Relaxed structures: CoAl

In CoAl, one Al atom in 16 was replaced by Si, Cd or In. All runs used one cell of 32 atoms, in which the atoms and the lattice relaxed.

Si substituting for Al in CoAl (Pm-3m), 1 in 16, relaxed in r2SCAN:
{"group": "Fm-3m", "cell": {"a": 11.268}, "sites": [["Al", "4b", 0, 0, 0.5], ["Al", "8c", 0.25, 0.25, 0.25], ["Al", "24d", 0, 0.25, 0.25], ["Al", "24e", 0, 0, 0.2513], ["Co", "32f", 0.1226, 0.1226, 0.1226], ["Co", "32f", 0.1252, 0.1252, 0.3748], ["Si", "4a", 0, 0, 0]]}

Si substituting for Al in CoAl (Pm-3m), 1 in 16, relaxed in PBEsol:
{"group": "Fm-3m", "cell": {"a": 11.268}, "sites": [["Al", "4b", 0, 0, 0.5], ["Al", "8c", 0.25, 0.25, 0.25], ["Al", "24d", 0, 0.25, 0.25], ["Al", "24e", 0, 0, 0.2515], ["Co", "32f", 0.1225, 0.1225, 0.1225], ["Co", "32f", 0.1253, 0.1253, 0.3747], ["Si", "4a", 0, 0, 0]]}

Si substituting for Al in CoAl (Pm-3m), 1 in 16, relaxed in r2SCAN+SOC:
{"group": "Fm-3m", "cell": {"a": 11.269}, "sites": [["Al", "4b", 0, 0, 0.5], ["Al", "8c", 0.25, 0.25, 0.25], ["Al", "24d", 0, 0.25, 0.25], ["Al", "24e", 0, 0, 0.2513], ["Co", "32f", 0.1226, 0.1226, 0.1226], ["Co", "32f", 0.1252, 0.1252, 0.3748], ["Si", "4a", 0, 0, 0]]}

Si substituting for Al in CoAl (Pm-3m), 1 in 16, relaxed in HSE06:
{"group": "Fm-3m", "cell": {"a": 11.213}, "sites": [["Al", "4b", 0, 0, 0.5], ["Al", "8c", 0.25, 0.25, 0.25], ["Al", "24d", 0, 0.25, 0.25], ["Al", "24e", 0, 0, 0.2513], ["Co", "32f", 0.1227, 0.1227, 0.1227], ["Co", "32f", 0.1252, 0.1252, 0.3748], ["Si", "4a", 0, 0, 0]]}

Cd substituting for Al in CoAl (Pm-3m), 1 in 16, relaxed in r2SCAN:
{"group": "Fm-3m", "cell": {"a": 11.365}, "sites": [["Al", "4b", 0, 0, 0.5], ["Al", "8c", 0.25, 0.25, 0.25], ["Al", "24d", 0, 0.25, 0.25], ["Al", "24e", 0, 0, 0.2512], ["Cd", "4a", 0, 0, 0], ["Co", "32f", 0.1248, 0.1248, 0.3752], ["Co", "32f", 0.1286, 0.1286, 0.1286]]}

Cd substituting for Al in CoAl (Pm-3m), 1 in 16, relaxed in PBEsol:
{"group": "Fm-3m", "cell": {"a": 11.357}, "sites": [["Al", "4b", 0, 0, 0.5], ["Al", "8c", 0.25, 0.25, 0.25], ["Al", "24d", 0, 0.25, 0.25], ["Al", "24e", 0, 0, 0.251], ["Cd", "4a", 0, 0, 0], ["Co", "32f", 0.1248, 0.1248, 0.3752], ["Co", "32f", 0.1285, 0.1285, 0.1285]]}

Cd substituting for Al in CoAl (Pm-3m), 1 in 16, relaxed in r2SCAN+SOC:
{"group": "Fm-3m", "cell": {"a": 11.365}, "sites": [["Al", "4b", 0, 0, 0.5], ["Al", "8c", 0.25, 0.25, 0.25], ["Al", "24d", 0, 0.25, 0.25], ["Al", "24e", 0, 0, 0.2512], ["Cd", "4a", 0, 0, 0], ["Co", "32f", 0.1248, 0.1248, 0.3752], ["Co", "32f", 0.1286, 0.1286, 0.1286]]}

Cd substituting for Al in CoAl (Pm-3m), 1 in 16, relaxed in HSE06:
{"group": "Fm-3m", "cell": {"a": 11.314}, "sites": [["Al", "4b", 0, 0, 0.5], ["Al", "8c", 0.25, 0.25, 0.25], ["Al", "24d", 0, 0.25, 0.25], ["Al", "24e", 0, 0, 0.2509], ["Cd", "4a", 0, 0, 0], ["Co", "32f", 0.1248, 0.1248, 0.3752], ["Co", "32f", 0.129, 0.129, 0.129]]}

In substituting for Al in CoAl (Pm-3m), 1 in 16, relaxed in r2SCAN:
{"group": "Fm-3m", "cell": {"a": 11.372}, "sites": [["Al", "4b", 0, 0, 0.5], ["Al", "8c", 0.25, 0.25, 0.25], ["Al", "24d", 0, 0.25, 0.25], ["Al", "24e", 0, 0, 0.2528], ["Co", "32f", 0.125, 0.125, 0.375], ["Co", "32f", 0.1281, 0.1281, 0.1281], ["In", "4a", 0, 0, 0]]}

In substituting for Al in CoAl (Pm-3m), 1 in 16, relaxed in PBEsol:
{"group": "Fm-3m", "cell": {"a": 11.366}, "sites": [["Al", "4b", 0, 0, 0.5], ["Al", "8c", 0.25, 0.25, 0.25], ["Al", "24d", 0, 0.25, 0.25], ["Al", "24e", 0, 0, 0.2526], ["Co", "32f", 0.125, 0.125, 0.375], ["Co", "32f", 0.128, 0.128, 0.128], ["In", "4a", 0, 0, 0]]}

In substituting for Al in CoAl (Pm-3m), 1 in 16, relaxed in r2SCAN+SOC:
{"group": "Fm-3m", "cell": {"a": 11.372}, "sites": [["Al", "4b", 0, 0, 0.5], ["Al", "8c", 0.25, 0.25, 0.25], ["Al", "24d", 0, 0.25, 0.25], ["Al", "24e", 0, 0, 0.2528], ["Co", "32f", 0.125, 0.125, 0.375], ["Co", "32f", 0.1281, 0.1281, 0.1281], ["In", "4a", 0, 0, 0]]}

In substituting for Al in CoAl (Pm-3m), 1 in 16, relaxed in HSE06:
{"group": "Fm-3m", "cell": {"a": 11.318}, "sites": [["Al", "4b", 0, 0, 0.5], ["Al", "8c", 0.25, 0.25, 0.25], ["Al", "24d", 0, 0.25, 0.25], ["Al", "24e", 0, 0, 0.2528], ["Co", "32f", 0.125, 0.125, 0.375], ["Co", "32f", 0.1282, 0.1282, 0.1282], ["In", "4a", 0, 0, 0]]}
